Relaxed structures: ZnCd2Sn3O6

Hydrostatic pressure was applied to ZnCd2Sn3O6. The atoms and the lattice relaxed at each pressure.

ZnCd2Sn3O6 (P4mm), unstable to distortion according to a learned potential, relaxed in rev-vdW-DF2 (VASP):
{"group": "P4mm", "cell": {"a": 4.009, "c": 12.838}, "sites": [["Cd", "1b", 0.5, 0.5, 0.2668], ["Cd", "1b", 0.5, 0.5, 0.6123], ["O", "2c", 0, 0.5, 0.3411], ["O", "2c", 0, 0.5, 0.6848], ["O", "2c", 0, 0.5, 0.9899], ["Sn", "1a", 0, 0, 0.0712], ["Sn", "1a", 0, 0, 0.4195], ["Sn", "1b", 0.5, 0.5, 0.896], ["Zn", "1a", 0, 0, 0.7027]]}

ZnCd2Sn3O6 (P4mm), at 2 GPa, relaxed in rev-vdW-DF2 (VASP):
{"group": "P4mm", "cell": {"a": 3.985, "c": 12.144}, "sites": [["Cd", "1b", 0.5, 0.5, 0.2589], ["Cd", "1b", 0.5, 0.5, 0.6053], ["O", "2c", 0, 0.5, 0.3399], ["O", "2c", 0, 0.5, 0.6853], ["O", "2c", 0, 0.5, 0.9938], ["Sn", "1a", 0, 0, 0.0785], ["Sn", "1a", 0, 0, 0.4219], ["Sn", "1b", 0.5, 0.5, 0.8931], ["Zn", "1a", 0, 0, 0.7045]]}

ZnCd2Sn3O6 (P4mm), at 4 GPa, relaxed in rev-vdW-DF2 (VASP):
{"group": "P4mm", "cell": {"a": 3.969, "c": 11.681}, "sites": [["Cd", "1b", 0.5, 0.5, 0.2532], ["Cd", "1b", 0.5, 0.5, 0.6002], ["O", "2c", 0, 0.5, 0.3391], ["O", "2c", 0, 0.5, 0.6858], ["O", "2c", 0, 0.5, 0.9963], ["Sn", "1a", 0, 0, 0.0834], ["Sn", "1a", 0, 0, 0.4235], ["Sn", "1b", 0.5, 0.5, 0.891], ["Zn", "1a", 0, 0, 0.7062]]}

ZnCd2Sn3O6 (P4mm), at 6 GPa, relaxed in rev-vdW-DF2 (VASP):
{"group": "P4mm", "cell": {"a": 3.958, "c": 11.331}, "sites": [["Cd", "1b", 0.5, 0.5, 0.2488], ["Cd", "1b", 0.5, 0.5, 0.5962], ["O", "2c", 0, 0.5, 0.3387], ["O", "2c", 0, 0.5, 0.6862], ["O", "2c", 0, 0.5, 0.9983], ["Sn", "1a", 0, 0, 0.087], ["Sn", "1a", 0, 0, 0.4248], ["Sn", "1b", 0.5, 0.5, 0.8893], ["Zn", "1a", 0, 0, 0.7074]]}
